Relaxed structures: Cd6SSe2Te3

One point defect at a time was put into Cd6SSe2Te3: Se vacancy; Cd-on-Te antisite (site 1 of 2). The perfect cell has 24 atoms. Its lattice was held, and the atoms relaxed.

Cd6SSe2Te3 (P-4m2), relaxed in r2SCAN:
{"group": "P-4m2", "cell": {"a": 4.468, "c": 18.803}, "sites": [["Cd", "2g", 0, 0.5, 0.0907], ["Cd", "2g", 0, 0.5, 0.4295], ["Cd", "2g", 0, 0.5, 0.7517], ["S", "1c", 0.5, 0.5, 0.5], ["Se", "2f", 0.5, 0.5, 0.1695], ["Te", "1a", 0, 0, 0], ["Te", "2e", 0, 0, 0.3389]]}

Cd6SSe2Te3 (P-4m2), relaxed in r2SCAN+D4:
{"group": "P-4m2", "cell": {"a": 4.451, "c": 18.725}, "sites": [["Cd", "2g", 0, 0.5, 0.0908], ["Cd", "2g", 0, 0.5, 0.4296], ["Cd", "2g", 0, 0.5, 0.7517], ["S", "1c", 0.5, 0.5, 0.5], ["Se", "2f", 0.5, 0.5, 0.1696], ["Te", "1a", 0, 0, 0], ["Te", "2e", 0, 0, 0.339]]}

A neutral Se vacancy in Cd6SSe2Te3 (P-4m2), 24-atom cell, relaxed in r2SCAN:
23
Lattice="4.4685 4.4685 0 -4.4685 4.4685 0 0 4.4685 18.8035" pbc="T T T"
Cd 2.19 4.56 1.585
Cd -2.238 4.63 1.661
Se 2.232 6.805 3.102
Se -2.269 6.841 3.161
Cd 0.009 6.791 4.619
Cd -0.042 2.295 4.661
Te 0.062 4.543 6.356
Te 0.081 8.989 6.383
Cd 2.303 4.424 8.08
Cd -2.137 4.472 8.116
S 2.366 6.667 9.424
S -2.132 6.697 9.482
Cd 0.156 6.699 10.774
Cd 0.087 11.13 10.839
Te -0.02 4.46 12.509
Te 0.355 8.861 12.606
Cd -2.091 8.281 13.697
Cd 2.462 8.382 14.7
Se -2.389 6.55 15.614
Cd -0.554 11.404 16.529
Cd -0.652 6.849 17.524
Te -0.082 9.295 18.624
Te 4.46 8.921 18.721

A neutral Se vacancy in Cd6SSe2Te3 (P-4m2), 24-atom cell, relaxed in PBEsol:
23
Lattice="4.4238 4.4238 0 -4.4238 4.4238 0 0 4.4238 18.6453" pbc="T T T"
Cd 2.168 4.518 1.562
Cd -2.213 4.579 1.638
Se 2.209 6.736 3.072
Se -2.249 6.773 3.126
Cd -0.041 2.269 4.622
Cd 0.005 6.723 4.579
Te 0.059 4.498 6.301
Te 0.08 8.898 6.33
Cd 2.277 4.38 8.014
Cd -2.117 4.423 8.05
S -2.111 6.629 9.405
S 2.342 6.598 9.353
Cd 0.15 6.635 10.692
Cd 0.09 11.019 10.756
Te -0.037 4.417 12.413
Te 0.366 8.774 12.511
Cd -2.071 8.211 13.586
Cd 2.438 8.304 14.575
Se -2.371 6.477 15.483
Cd -0.543 11.29 16.389
Cd -0.634 6.779 17.376
Te -0.08 9.217 18.456
Te -0.007 13.237 18.554

A neutral Se vacancy in Cd6SSe2Te3 (P-4m2), 24-atom cell, relaxed in r2SCAN+D4:
23
Lattice="4.4508 4.4508 0 -4.4508 4.4508 0 0 4.4508 18.7254" pbc="T T T"
Cd 2.201 4.54 1.566
Cd -2.217 4.603 1.647
Se -2.255 6.811 3.139
Se 2.231 6.772 3.085
Cd -0.035 2.285 4.64
Cd 0.012 6.763 4.595
Te 0.06 4.527 6.331
Te 0.082 8.953 6.357
Cd 2.293 4.415 8.05
Cd -2.131 4.459 8.089
S 2.354 6.647 9.394
S -2.129 6.679 9.448
Cd 0.147 6.685 10.736
Cd 0.085 11.105 10.806
Te -0.037 4.46 12.475
Te 0.345 8.84 12.562
Cd -2.094 8.27 13.659
Cd 2.424 8.329 14.644
Se -2.386 6.516 15.548
Cd -0.57 11.329 16.454
Cd -0.627 6.81 17.431
Te -0.067 9.249 18.537
Te -4.441 8.868 18.624

A neutral Cd-on-Te antisite (site 1 of 2) in Cd6SSe2Te3 (P-4m2), 24-atom cell, spin-polarized, relaxed in r2SCAN:
{"group": "I-42m", "cell": {"a": 6.319, "c": 37.607}, "sites": [["Cd", "2a", 0, 0, 0], ["Cd", "8i", 0.2369, 0.2369, 0.0496], ["Cd", "8i", 0.2481, 0.2481, 0.8736], ["Cd", "8i", 0.2484, 0.2484, 0.7156], ["S", "4d", 0, 0.5, 0.25], ["Se", "8h", 0, 0.5, 0.0878], ["Te", "2b", 0, 0, 0.5], ["Te", "4e", 0, 0, 0.1714], ["Te", "4e", 0, 0, 0.3295]]}

A neutral Cd-on-Te antisite (site 1 of 2) in Cd6SSe2Te3 (P-4m2), 24-atom cell, spin-polarized, relaxed in PBEsol (doubtful):
{"group": "I-42m", "cell": {"a": 6.256, "c": 37.291}, "sites": [["Cd", "2a", 0, 0, 0], ["Cd", "8i", 0.2477, 0.2477, 0.0477], ["Cd", "8i", 0.2485, 0.2485, 0.8743], ["Cd", "8i", 0.2487, 0.2487, 0.7154], ["S", "4d", 0, 0.5, 0.25], ["Se", "8h", 0, 0.5, 0.0864], ["Te", "2b", 0, 0, 0.5], ["Te", "4e", 0, 0, 0.1709], ["Te", "4e", 0, 0, 0.33]]}

A neutral Cd-on-Te antisite (site 1 of 2) in Cd6SSe2Te3 (P-4m2), 24-atom cell, spin-polarized, relaxed in r2SCAN+D4:
{"group": "I-42m", "cell": {"a": 6.294, "c": 37.451}, "sites": [["Cd", "2a", 0, 0, 0], ["Cd", "8i", 0.2368, 0.2368, 0.0495], ["Cd", "8i", 0.2481, 0.2481, 0.8737], ["Cd", "8i", 0.2483, 0.2483, 0.7157], ["S", "4d", 0, 0.5, 0.25], ["Se", "8h", 0, 0.5, 0.0877], ["Te", "2b", 0, 0, 0.5], ["Te", "4e", 0, 0, 0.1715], ["Te", "4e", 0, 0, 0.3295]]}
